Relaxed structures: Pd3Ni4

In Pd3Ni4, the spins of the Ni atoms were started parallel, alternating in sign from one plane of Ni to the next, or absent. Indices refer to the conventional cell of the ordered crystal (Imm2). On the cubic axes of the simpler crystal in which Ni and Pd aren't told apart, (010) is of the type {100} and (110) is of the type {111}. The atoms, the lattice and the sizes of the moments relaxed in each state.

Pd3Ni4 (Imm2), spins ferromagnetic, relaxed in PBEsol:
{"group": "Imm2", "cell": {"a": 2.637, "b": 3.522, "c": 18.593}, "sites": [["Ni", "2a", 0, 0, 0.0014], ["Ni", "2a", 0, 0, 0.4378], ["Ni", "2a", 0, 0, 0.5654], ["Ni", "2a", 0, 0, 0.7098], ["Pd", "2a", 0, 0, 0.1374], ["Pd", "2a", 0, 0, 0.2825], ["Pd", "2a", 0, 0, 0.8657]]}

Pd3Ni4 (Imm2), no spin, relaxed in PBEsol:
{"group": "Imm2", "cell": {"a": 2.656, "b": 3.427, "c": 18.854}, "sites": [["Ni", "2a", 0, 0, 0.0017], ["Ni", "2a", 0, 0, 0.4384], ["Ni", "2a", 0, 0, 0.5649], ["Ni", "2a", 0, 0, 0.7094], ["Pd", "2a", 0, 0, 0.1371], ["Pd", "2a", 0, 0, 0.282], ["Pd", "2a", 0, 0, 0.8663]]}
